Magnetic moments of CuFe2F6 (P42/mnm)

The starting structure is that of LiMnVF6 (P42nm), with Mn replaced by Fe, Li replaced by Cu, and V replaced by Fe.

VASP relaxed the atoms and the lattice in PBE+U, with PBE PAW potentials (F, Fe_pv, Cu), a 520 eV cutoff, Gaussian smearing of 0.05 eV, U = 5.3 eV on Fe d and 5×5×2 k-points along the computed cell's own vectors. r2SCAN was run once at that geometry, with no U, from the same starting spins. The spins are collinear and spin–orbit coupling is left out, so no moment has an orbital part. An atom's moment is the part within a sphere round it, so the atoms' moments needn't add up to the cell's. In a test, such moments on V to Ni lay typically 0.2 to 0.4 μB from measured ordered moments. In a test, a search of spin orders like the one below ended with antiparallel spins for three in four known antiferromagnets, and with parallel ones for seven in eight ferromagnets.

Computing times, on virtual CPUs of a shared server
Method | k-points | Work | Runs | Total CPU time
PBE+U (VASP) | 5×5×2 | 1 cell of 18 atoms, relaxed | 8 | 2.9 h
r2SCAN (VASP) | 5×5×2 | 1 cell of 18 atoms, fixed geometry | 1 | 2 h
A total includes any relaxation, mostly from another method's geometry, and further runs for band edges, spin states, other properties or references, whose cells and meshes can differ.

The PBE+U formation energy is against the pure elements, each relaxed by the same method but with no U on Fe. It includes the fitted corrections of Wang et al. (2021) that the Materials Project uses: −0.462 eV for each F and −2.256 eV for each Fe. In a test on known compounds, such values lay typically 0.05 eV per atom from measured enthalpies, and over 0.18 in one case of ten. It doesn't show whether the crystal is stable against other compounds.

The crystal is tetragonal (P42/mnm). Its 18-atom cell in JSON:
{"lattice_angstrom": [[4.7262, 0.0, 0.0], [0.0, 4.7262, 0.0], [0.0, 0.0, 9.9845]], "species": ["F", "F", "F", "F", "F", "F", "F", "F", "F", "F", "F", "F", "Fe", "Fe", "Fe", "Fe", "Cu", "Cu"], "fractional": [[0.1995, 0.8005, 0.5017], [0.8005, 0.1995, 0.5017], [0.6995, 0.6995, 0.0017], [0.3005, 0.3005, 0.0017], [0.2068, 0.7932, 0.8329], [0.7932, 0.2068, 0.8329], [0.7068, 0.7068, 0.3329], [0.2932, 0.2932, 0.3329], [0.8005, 0.1995, 0.1642], [0.1995, 0.8005, 0.1642], [0.3005, 0.3005, 0.6642], [0.6995, 0.6995, 0.6642], [0.5, 0.5, 0.1658], [0.0, 0.0, 0.6658], [0.5, 0.5, 0.5], [0.0, 0.0, 0.0], [0.5, 0.5, 0.8329], [0.0, 0.0, 0.3329]]}

Spin moments in μB, in the same order of atoms:
PBE+U: −0.01 −0.01 0.01 0.01 0.02 0.02 −0.02 −0.02 −0.01 −0.01 0.01 0.01 3.81 −3.81 3.81 −3.81 0.66 −0.66
r2SCAN: 0.01 0.01 −0.01 −0.01 −0.03 −0.03 0.03 0.03 0.01 0.01 −0.01 −0.01 3.82 −3.82 3.82 −3.82 0.51 −0.51

Net spin moment of the 18-atom cell: PBE+U gives 0.00 μB, r2SCAN gives 0.00 μB
Formation energy: PBE+U gives −2.333 eV/atom
Volume: PBE+U gives 12.39 Å³ per atom

In PBE+U the state given has antiparallel spins that cancel, and a gap at the computed k-points. Its spins started with sizes of 5 μB on Fe and 1 μB on Cu. The crystal was first relaxed from a start with parallel spins, and two other patterns of signs were then tried at that geometry. The lower lay 8 meV per atom of Cu or Fe below the first state, so it was relaxed in its turn and is the one given. The first had parallel spins, with a net moment of 18.00 μB for this cell. So small a difference leaves the true order open. The relaxation kept the symmetry of the atoms and their starting spins. Any distortions of under 0.02 Å were then averaged out. The crystal started in the space group P42nm and ended in P42/mnm. That change may belong to this one state at 0 K, and need not be seen in a sample.